Relaxed structures: Cu2HgSnTe4

In Cu2HgSnTe4, one Te atom in 16 was replaced by P, Se or I. All runs used one cell of 32 atoms, in which the atoms and the lattice relaxed.

P substituting for Te in Cu2HgSnTe4 (I-42m), 1 in 16, relaxed in r2SCAN:
32
Lattice="6.2004 -6.2004 0.0235 -6.1801 -6.1801 0 -0.0128 -6.1674 -12.3265" pbc="T T T"
Sn -3.092 -9.268 -12.29
Hg 0.003 -6.183 -12.322
Hg -0.007 -12.353 -12.247
Te -1.606 -13.912 -10.508
Te -4.628 -10.817 -10.522
Te 1.551 -10.754 -10.508
Te -1.543 -7.733 -10.522
Cu -0.027 -15.476 -9.206
Cu 3.116 -12.333 -9.206
Cu -3.261 -12.487 -9.054
Cu 0.127 -9.1 -9.054
P 1.485 -7.665 -7.98
Te 1.544 -13.905 -7.886
Te -1.515 -10.846 -7.92
Te 4.642 -10.823 -7.806
Hg 2.815 -8.995 -6.376
Sn 0.13 -6.31 -6.341
Sn 0.003 -12.364 -6.124
Hg -3.081 -9.28 -6.14
Te -1.456 -7.71 -4.455
Te 1.53 -4.724 -4.455
Te 1.608 -10.815 -4.441
Te 4.635 -7.788 -4.441
Cu 0.04 -9.298 -3.088
Cu -3.054 -6.186 -3.127
Cu 3.118 -6.22 -3.088
Cu 0.006 -3.126 -3.127
Te -4.605 -7.756 -1.79
Te -1.528 -10.832 -1.744
Te 1.573 -7.753 -1.701
Te -1.542 -4.638 -1.739
Sn 3.105 -3.105 0.01

P substituting for Te in Cu2HgSnTe4 (I-42m), 1 in 16, relaxed in PBEsol:
32
Lattice="6.1413 -6.1413 0.0212 -6.1273 -6.1273 0 -0.0137 -6.1136 -12.23" pbc="T T T"
Hg -0.016 -12.239 -12.156
Sn -3.069 -9.185 -12.191
Hg 0.003 -6.13 -12.223
Te -1.587 -13.774 -10.41
Te -4.599 -10.736 -10.42
Te 1.52 -10.667 -10.41
Te -1.518 -7.656 -10.42
Cu -0.032 -15.335 -9.137
Cu 3.08 -12.222 -9.137
Cu -3.222 -12.371 -8.985
Cu 0.117 -9.032 -8.985
Te -1.516 -10.739 -7.884
P 1.489 -7.617 -7.934
Te 1.535 -13.789 -7.843
Te 4.589 -10.716 -7.76
Hg 2.807 -8.934 -6.319
Sn 0.137 -6.264 -6.293
Sn -0.003 -12.251 -6.079
Hg -3.054 -9.2 -6.097
Te 1.597 -10.7 -4.394
Te 4.573 -7.724 -4.394
Te -1.458 -7.647 -4.407
Te 1.52 -4.67 -4.407
Cu 0.031 -9.21 -3.06
Cu 3.083 -6.158 -3.06
Cu -3.033 -6.129 -3.104
Cu 0.002 -3.094 -3.104
Te -4.579 -7.676 -1.796
Te -1.508 -10.746 -1.746
Te 1.541 -7.669 -1.704
Te -1.524 -4.603 -1.744
Sn 3.074 -3.074 0.01

P substituting for Te in Cu2HgSnTe4 (I-42m), 1 in 16, relaxed in HSE06:
32
Lattice="6.2273 -6.2273 0.0178 -6.211 -6.211 0 -0.0093 -6.2017 -12.2899" pbc="T T T"
Sn -3.102 -9.32 -12.253
Sn 3.107 -9.318 -12.278
Hg 0.006 -6.217 -12.285
Hg -0.008 -12.414 -12.221
Te -1.618 -13.981 -10.51
Te -4.64 -10.868 -10.521
Te 1.559 -10.804 -10.51
Te -1.554 -7.782 -10.521
Cu -0.024 -15.549 -9.188
Cu 3.127 -12.399 -9.188
Cu -3.271 -12.548 -9.025
Cu 0.126 -9.151 -9.025
Te -1.518 -10.904 -7.876
P 1.496 -7.707 -7.911
Te 1.546 -13.968 -7.842
Te 4.676 -10.887 -7.778
Hg 2.861 -9.072 -6.362
Sn 0.128 -6.339 -6.322
Sn 0.004 -12.426 -6.115
Hg -3.093 -9.329 -6.117
Te 1.596 -10.873 -4.457
Te 4.662 -7.807 -4.457
Te -1.461 -7.739 -4.468
Te 1.528 -4.75 -4.468
Cu 0.033 -9.339 -3.08
Cu -3.075 -6.215 -3.124
Cu 3.128 -6.244 -3.08
Cu 0.004 -3.136 -3.124
Te -4.623 -7.799 -1.754
Te -1.549 -10.874 -1.711
Te 1.586 -7.797 -1.671
Te -1.56 -4.651 -1.711

Se substituting for Te in Cu2HgSnTe4 (I-42m), 1 in 16, relaxed in r2SCAN:
32
Lattice="6.2384 -6.2384 0.0073 -6.2417 -6.2417 0 -0.0089 -6.2328 -12.2898" pbc="T T T"
Sn -3.108 -9.375 -12.261
Hg -0.026 -12.458 -12.228
Te -1.639 -14.039 -10.502
Te -4.68 -10.919 -10.521
Te 1.555 -10.844 -10.502
Te -1.564 -7.803 -10.521
Cu -0.018 -15.581 -9.232
Cu 3.098 -12.465 -9.232
Cu -3.228 -12.535 -9.108
Cu 0.052 -9.256 -9.108
Te 1.534 -14.018 -7.891
Te -1.547 -10.937 -7.906
Te 4.7 -10.942 -7.913
Se 1.513 -7.754 -7.848
Hg 3.084 -9.326 -6.217
Sn 0.051 -6.293 -6.222
Sn -0.013 -12.47 -6.142
Hg -3.121 -9.362 -6.144
Te 1.548 -10.914 -4.415
Te -1.511 -7.785 -4.424
Te 4.672 -7.79 -4.415
Te 1.543 -4.731 -4.424
Cu 0.012 -9.352 -3.057
Cu 3.111 -6.254 -3.057
Cu -3.108 -6.236 -3.111
Cu -0.006 -3.134 -3.111
Te -1.576 -10.907 -1.754
Te -4.655 -7.828 -1.792
Te -1.569 -4.673 -1.753
Te 1.574 -7.816 -1.692
Sn -3.123 -9.36 -0.002
Hg -6.23 -6.254 -0.02

Se substituting for Te in Cu2HgSnTe4 (I-42m), 1 in 16, relaxed in PBEsol:
32
Lattice="6.1901 -6.1901 0.0077 -6.1791 -6.1791 0 -0.0022 -6.1769 -12.1904" pbc="T T T"
Sn -3.069 -9.289 -12.16
Hg -0.013 -12.345 -12.136
Te -1.595 -13.897 -10.398
Te -4.64 -10.83 -10.415
Te 1.539 -10.763 -10.398
Te -1.528 -7.718 -10.415
Cu -0.002 -15.442 -9.157
Cu 3.084 -12.357 -9.157
Cu -3.185 -12.423 -9.036
Cu 0.064 -9.173 -9.036
Te -1.531 -10.827 -7.864
Te 4.655 -10.834 -7.859
Te 1.55 -13.908 -7.841
Se 1.525 -7.704 -7.806
Hg 3.057 -9.236 -6.172
Sn 0.058 -6.237 -6.172
Sn 0.001 -12.359 -6.091
Hg -3.08 -9.279 -6.1
Te 1.56 -10.805 -4.36
Te -1.502 -7.727 -4.367
Te 4.625 -7.739 -4.36
Te 1.547 -4.677 -4.367
Cu -3.073 -6.176 -3.089
Cu -0.003 -3.106 -3.089
Cu 0.023 -9.268 -3.033
Cu 3.089 -6.202 -3.033
Te -1.537 -10.822 -1.754
Te -4.617 -7.742 -1.794
Te -1.538 -4.641 -1.756
Te 1.557 -7.737 -1.691
Sn -3.084 -9.274 -0.001
Hg -6.166 -6.192 -0.022

Se substituting for Te in Cu2HgSnTe4 (I-42m), 1 in 16, relaxed in HISS:
32
Lattice="6.2169 -6.2169 0.012 -6.2225 -6.2225 0 -0.0146 -6.2078 -12.2501" pbc="T T T"
Hg -0.035 -12.41 -12.189
Sn -3.107 -9.338 -12.225
Te -1.649 -14.001 -10.513
Te -4.658 -10.869 -10.537
Te 1.556 -10.796 -10.513
Te -1.576 -7.787 -10.537
Cu -0.022 -15.527 -9.202
Cu 3.083 -12.423 -9.202
Cu -3.226 -12.496 -9.076
Cu 0.051 -9.219 -9.076
Te 1.515 -13.96 -7.821
Te -1.537 -10.908 -7.842
Te 4.693 -10.915 -7.842
Se 1.489 -7.712 -7.746
Hg 3.079 -9.301 -6.17
Sn 0.039 -6.262 -6.191
Sn -0.019 -12.426 -6.129
Hg -3.115 -9.33 -6.13
Te -1.498 -7.751 -4.456
Te 1.528 -4.725 -4.456
Te 1.526 -10.892 -4.442
Te 4.67 -7.749 -4.442
Cu -3.098 -6.217 -3.1
Cu -0.006 -3.125 -3.1
Cu 0.011 -9.321 -3.043
Cu 3.099 -6.233 -3.043
Te -1.588 -10.857 -1.7
Te -4.635 -7.81 -1.739
Te -1.577 -4.646 -1.702
Te 1.576 -7.799 -1.638
Sn -3.119 -9.326 0
Hg -6.215 -6.23 -0.02

Se substituting for Te in Cu2HgSnTe4 (I-42m), 1 in 16, relaxed in HSE06:
32
Lattice="6.2453 -6.2453 0.0112 -6.2638 -6.2638 0 -0.0204 -6.2434 -12.2844" pbc="T T T"
Sn -3.133 -9.395 -12.259
Hg -0.048 -12.48 -12.222
Te -4.696 -10.935 -10.553
Te -1.592 -7.831 -10.553
Te -1.672 -14.078 -10.531
Te 1.551 -10.855 -10.531
Cu -0.039 -15.612 -9.227
Cu 3.085 -12.488 -9.227
Cu -3.259 -12.569 -9.098
Cu 0.041 -9.269 -9.098
Te 1.512 -14.039 -7.86
Te -1.557 -10.971 -7.881
Te 4.708 -10.972 -7.884
Se 1.495 -7.759 -7.787
Hg 3.093 -9.357 -6.182
Sn 0.035 -6.299 -6.209
Sn -0.03 -12.497 -6.147
Hg -3.14 -9.388 -6.145
Te -1.517 -7.796 -4.456
Te 1.533 -4.747 -4.456
Te 1.524 -10.951 -4.443
Te 4.688 -7.788 -4.443
Cu 0 -9.373 -3.05
Cu -3.124 -6.256 -3.106
Cu 3.109 -6.263 -3.05
Cu -0.008 -3.14 -3.106
Te -4.669 -7.859 -1.757
Te -1.606 -10.922 -1.721
Te 1.576 -7.84 -1.66
Te -1.589 -4.675 -1.724
Sn -3.144 -9.383 0.001
Hg -6.256 -6.272 -0.015

I substituting for Te in Cu2HgSnTe4 (I-42m), 1 in 16, relaxed in r2SCAN:
32
Lattice="6.2884 -6.2884 -0.0302 -6.2758 -6.2758 0 0.0363 -6.3121 -12.4686" pbc="T T T"
Sn 3.184 -15.735 -12.497
Hg 0.034 -6.31 -12.448
Te -1.505 -14.166 -10.77
Te 1.614 -11.047 -10.77
Te -4.672 -10.982 -10.692
Te -1.57 -7.88 -10.692
Cu -2.99 -12.512 -9.504
Cu -0.039 -9.562 -9.504
Cu 0.045 -15.702 -9.383
Cu 3.15 -12.597 -9.383
Te 4.763 -11.039 -8.108
I 1.699 -7.975 -8.106
Te 1.593 -14.144 -8.032
Te -1.547 -11.005 -8.005
Sn 0.031 -12.583 -6.289
Hg -3.123 -9.428 -6.191
Sn 0.023 -6.299 -6.192
Hg 3.48 -9.756 -6.016
Te 1.499 -10.997 -4.463
Te 4.722 -7.775 -4.463
Te -1.609 -7.819 -4.403
Te 1.543 -4.666 -4.403
Cu -0.037 -9.394 -3.109
Cu -3.191 -6.249 -3.097
Cu 3.118 -6.238 -3.109
Cu -0.027 -3.085 -3.097
Te -1.571 -10.98 -1.772
Te 1.606 -7.881 -1.817
Te -4.71 -7.842 -1.754
Te -1.603 -4.673 -1.791
Hg 0.008 -6.284 -0.098
Sn -3.136 -9.415 -0.024

I substituting for Te in Cu2HgSnTe4 (I-42m), 1 in 16, relaxed in PBEsol:
32
Lattice="6.23 -6.23 -0.0295 -6.2194 -6.2194 0 0.0346 -6.254 -12.3418" pbc="T T T"
Sn -3.07 -9.369 -12.338
Hg 0.037 -6.256 -12.324
Te -1.491 -14.028 -10.639
Te -4.642 -10.896 -10.567
Te 1.589 -10.948 -10.639
Te -1.543 -7.797 -10.567
Cu -2.992 -12.42 -9.38
Cu -0.018 -9.447 -9.38
Cu 0.043 -15.559 -9.291
Cu 3.12 -12.482 -9.291
Te 1.59 -14.028 -7.969
Te 4.712 -10.932 -8.042
I 1.683 -7.902 -8.021
Te -1.537 -10.902 -7.946
Sn 0.033 -12.472 -6.223
Hg -3.088 -9.351 -6.144
Sn 0.014 -6.233 -6.119
Hg 3.414 -9.634 -5.989
Te 1.493 -10.883 -4.404
Te 4.664 -7.712 -4.404
Te -1.608 -7.761 -4.346
Te 1.541 -4.611 -4.346
Cu -0.035 -9.308 -3.078
Cu -3.162 -6.186 -3.071
Cu 3.089 -6.185 -3.078
Cu -0.033 -3.058 -3.071
Te -1.545 -10.894 -1.773
Te -4.676 -7.762 -1.761
Te 1.582 -7.801 -1.807
Te -1.571 -4.648 -1.791
Hg 0.009 -6.228 -0.084
Sn -3.107 -9.332 -0.027

I substituting for Te in Cu2HgSnTe4 (I-42m), 1 in 16, relaxed in r2SCAN+D3(BJ):
32
Lattice="6.2454 -6.2454 -0.0379 -6.2319 -6.2319 0 0.0443 -6.2763 -12.3993" pbc="T T T"
Sn -3.071 -9.393 -12.389
Hg 0.041 -6.273 -12.382
Te -1.482 -14.072 -10.716
Te 1.608 -10.982 -10.716
Te -4.635 -10.919 -10.627
Te -1.545 -7.829 -10.627
Cu -2.969 -12.447 -9.442
Cu -0.017 -9.495 -9.442
Cu 0.055 -15.599 -9.339
Cu 3.135 -12.519 -9.339
Te 4.735 -10.967 -8.075
I 1.719 -7.951 -8.057
Te 1.595 -14.059 -7.992
Te -1.529 -10.935 -7.964
Sn 0.041 -12.505 -6.262
Sn 0.036 -6.268 -6.174
Hg -3.086 -9.378 -6.15
Hg 3.467 -9.699 -5.986
Te 1.481 -10.913 -4.447
Te -1.6 -7.75 -4.383
Te 4.681 -7.713 -4.447
Te 1.518 -4.632 -4.383
Cu -0.042 -9.321 -3.099
Cu -3.177 -6.196 -3.081
Cu 3.089 -6.19 -3.099
Cu -0.036 -3.055 -3.081
Te -1.56 -10.904 -1.772
Te 1.599 -7.831 -1.813
Te -1.592 -4.64 -1.784
Te -4.678 -7.785 -1.749
Hg 0.011 -6.243 -0.11
Sn -3.113 -9.351 -0.027

I substituting for Te in Cu2HgSnTe4 (I-42m), 1 in 16, relaxed in HSE06:
32
Lattice="6.3149 -6.3149 -0.0248 -6.2896 -6.2896 0 0.0374 -6.327 -12.4681" pbc="T T T"
Sn 3.204 -15.783 -12.49
Hg 0.032 -6.322 -12.45
Te -1.507 -14.214 -10.802
Te 1.635 -11.072 -10.802
Te -4.67 -10.999 -10.718
Te -1.581 -7.909 -10.718
Cu -2.992 -12.551 -9.501
Cu -0.028 -9.587 -9.501
Cu 0.056 -15.743 -9.381
Cu 3.163 -12.635 -9.381
Te 4.762 -11.051 -8.072
I 1.718 -8.007 -8.066
Te 1.6 -14.179 -7.992
Te -1.54 -11.039 -7.964
Sn 0.039 -12.618 -6.288
Hg -3.136 -9.443 -6.176
Sn 0.013 -6.303 -6.216
Hg 3.467 -9.757 -6.009
Te 1.516 -11.055 -4.486
Te 4.765 -7.805 -4.486
Te -1.591 -7.842 -4.435
Te 1.552 -4.699 -4.435
Cu -0.021 -9.428 -3.108
Cu -3.184 -6.277 -3.095
Cu 3.139 -6.268 -3.108
Cu -0.013 -3.105 -3.095
Te 1.629 -7.919 -1.78
Te -1.614 -4.676 -1.759
Te -1.574 -11.005 -1.736
Te -4.71 -7.87 -1.716
Hg 0.012 -6.302 -0.097
Sn -3.137 -9.442 -0.024
